Relaxed structures: BaHfTi2O7

Hydrostatic pressure was applied to BaHfTi2O7. The atoms and the lattice relaxed at each pressure.

BaHfTi2O7 (Imma), unstable to distortion according to a learned potential, relaxed in r2SCAN+rVV10:
{"group": "Imma", "cell": {"a": 6.878, "b": 7.375, "c": 10.593}, "sites": [["Ba", "4c", 0.25, 0.25, 0.25], ["Hf", "4b", 0, 0, 0.5], ["O", "4e", 0, 0.25, 0.0565], ["O", "4e", 0, 0.25, 0.4268], ["O", "4e", 0, 0.25, 0.6953], ["O", "16j", 0.2273, 0.0536, 0.885], ["Ti", "4a", 0, 0, 0], ["Ti", "4d", 0.25, 0.25, 0.75]]}

BaHfTi2O7 (Imma), at 4 GPa, relaxed in r2SCAN:
{"group": "Imma", "cell": {"a": 6.852, "b": 7.345, "c": 10.538}, "sites": [["Ba", "4c", 0.25, 0.25, 0.25], ["Hf", "4b", 0, 0, 0.5], ["O", "4e", 0, 0.25, 0.0567], ["O", "4e", 0, 0.25, 0.4262], ["O", "4e", 0, 0.25, 0.6934], ["O", "16j", 0.2267, 0.0535, 0.8848], ["Ti", "4a", 0, 0, 0], ["Ti", "4d", 0.25, 0.25, 0.75]]}

BaHfTi2O7 (Imma), at 4 GPa, relaxed in PBEsol:
{"group": "Imma", "cell": {"a": 6.832, "b": 7.308, "c": 10.458}, "sites": [["Ba", "4c", 0.25, 0.25, 0.25], ["Hf", "4b", 0, 0, 0.5], ["O", "4e", 0, 0.25, 0.0576], ["O", "4e", 0, 0.25, 0.4242], ["O", "4e", 0, 0.25, 0.6901], ["O", "16j", 0.2262, 0.053, 0.8844], ["Ti", "4a", 0, 0, 0], ["Ti", "4d", 0.25, 0.25, 0.75]]}

BaHfTi2O7 (Imma), at 4 GPa, relaxed in r2SCAN+rVV10:
{"group": "Imma", "cell": {"a": 6.836, "b": 7.328, "c": 10.503}, "sites": [["Ba", "4c", 0.25, 0.25, 0.25], ["Hf", "4b", 0, 0, 0.5], ["O", "4e", 0, 0.25, 0.0568], ["O", "4e", 0, 0.25, 0.4258], ["O", "4e", 0, 0.25, 0.6916], ["O", "16j", 0.2262, 0.0534, 0.8846], ["Ti", "4a", 0, 0, 0], ["Ti", "4d", 0.25, 0.25, 0.75]]}

BaHfTi2O7 (Imma), at 8 GPa, relaxed in r2SCAN:
{"group": "Imma", "cell": {"a": 6.812, "b": 7.301, "c": 10.455}, "sites": [["Ba", "4c", 0.25, 0.25, 0.25], ["Hf", "4b", 0, 0, 0.5], ["O", "4e", 0, 0.25, 0.057], ["O", "4e", 0, 0.25, 0.4253], ["O", "4e", 0, 0.25, 0.6899], ["O", "16j", 0.2258, 0.0533, 0.8843], ["Ti", "4a", 0, 0, 0], ["Ti", "4d", 0.25, 0.25, 0.75]]}

BaHfTi2O7 (Imma), at 8 GPa, relaxed in PBEsol:
{"group": "Imma", "cell": {"a": 6.792, "b": 7.263, "c": 10.377}, "sites": [["Ba", "4c", 0.25, 0.25, 0.25], ["Hf", "4b", 0, 0, 0.5], ["O", "4e", 0, 0.25, 0.0579], ["O", "4e", 0, 0.25, 0.4233], ["O", "4e", 0, 0.25, 0.6866], ["O", "16j", 0.2253, 0.0527, 0.884], ["Ti", "4a", 0, 0, 0], ["Ti", "4d", 0.25, 0.25, 0.75]]}

BaHfTi2O7 (Imma), at 8 GPa, relaxed in r2SCAN+rVV10:
{"group": "Imma", "cell": {"a": 6.797, "b": 7.285, "c": 10.423}, "sites": [["Ba", "4c", 0.25, 0.25, 0.25], ["Hf", "4b", 0, 0, 0.5], ["O", "4e", 0, 0.25, 0.0571], ["O", "4e", 0, 0.25, 0.4249], ["O", "4e", 0, 0.25, 0.6883], ["O", "16j", 0.2254, 0.0532, 0.8841], ["Ti", "4a", 0, 0, 0], ["Ti", "4d", 0.25, 0.25, 0.75]]}

BaHfTi2O7 (Imma), at 12 GPa, relaxed in r2SCAN:
{"group": "Imma", "cell": {"a": 6.774, "b": 7.26, "c": 10.381}, "sites": [["Ba", "4c", 0.25, 0.25, 0.25], ["Hf", "4b", 0, 0, 0.5], ["O", "4e", 0, 0.25, 0.0573], ["O", "4e", 0, 0.25, 0.4245], ["O", "4e", 0, 0.25, 0.6869], ["O", "16j", 0.2251, 0.0531, 0.884], ["Ti", "4a", 0, 0, 0], ["Ti", "4d", 0.25, 0.25, 0.75]]}

BaHfTi2O7 (Imma), at 12 GPa, relaxed in PBEsol:
{"group": "Imma", "cell": {"a": 6.753, "b": 7.222, "c": 10.305}, "sites": [["Ba", "4c", 0.25, 0.25, 0.25], ["Hf", "4b", 0, 0, 0.5], ["O", "4e", 0, 0.25, 0.0581], ["O", "4e", 0, 0.25, 0.4225], ["O", "4e", 0, 0.25, 0.6836], ["O", "16j", 0.2246, 0.0525, 0.8836], ["Ti", "4a", 0, 0, 0], ["Ti", "4d", 0.25, 0.25, 0.75]]}

BaHfTi2O7 (Imma), at 12 GPa, relaxed in r2SCAN+rVV10:
{"group": "Imma", "cell": {"a": 6.759, "b": 7.245, "c": 10.352}, "sites": [["Ba", "4c", 0.25, 0.25, 0.25], ["Hf", "4b", 0, 0, 0.5], ["O", "4e", 0, 0.25, 0.0573], ["O", "4e", 0, 0.25, 0.4241], ["O", "4e", 0, 0.25, 0.6855], ["O", "16j", 0.2247, 0.053, 0.8838], ["Ti", "4a", 0, 0, 0], ["Ti", "4d", 0.25, 0.25, 0.75]]}

BaHfTi2O7 (Imma), at 16 GPa, relaxed in r2SCAN:
{"group": "Imma", "cell": {"a": 6.739, "b": 7.223, "c": 10.315}, "sites": [["Ba", "4c", 0.25, 0.25, 0.25], ["Hf", "4b", 0, 0, 0.5], ["O", "4e", 0, 0.25, 0.0575], ["O", "4e", 0, 0.25, 0.4237], ["O", "4e", 0, 0.25, 0.6843], ["O", "16j", 0.2244, 0.0528, 0.8836], ["Ti", "4a", 0, 0, 0], ["Ti", "4d", 0.25, 0.25, 0.75]]}

BaHfTi2O7 (Imma), at 16 GPa, relaxed in PBEsol:
{"group": "Imma", "cell": {"a": 6.715, "b": 7.185, "c": 10.241}, "sites": [["Ba", "4c", 0.25, 0.25, 0.25], ["Hf", "4b", 0, 0, 0.5], ["O", "4e", 0, 0.25, 0.0583], ["O", "4e", 0, 0.25, 0.4218], ["O", "4e", 0, 0.25, 0.6811], ["O", "16j", 0.2241, 0.0522, 0.8832], ["Ti", "4a", 0, 0, 0], ["Ti", "4d", 0.25, 0.25, 0.75]]}

BaHfTi2O7 (Imma), at 16 GPa, relaxed in r2SCAN+rVV10:
{"group": "Imma", "cell": {"a": 6.724, "b": 7.209, "c": 10.289}, "sites": [["Ba", "4c", 0.25, 0.25, 0.25], ["Hf", "4b", 0, 0, 0.5], ["O", "4e", 0, 0.25, 0.0575], ["O", "4e", 0, 0.25, 0.4234], ["O", "4e", 0, 0.25, 0.683], ["O", "16j", 0.2242, 0.0527, 0.8834], ["Ti", "4a", 0, 0, 0], ["Ti", "4d", 0.25, 0.25, 0.75]]}
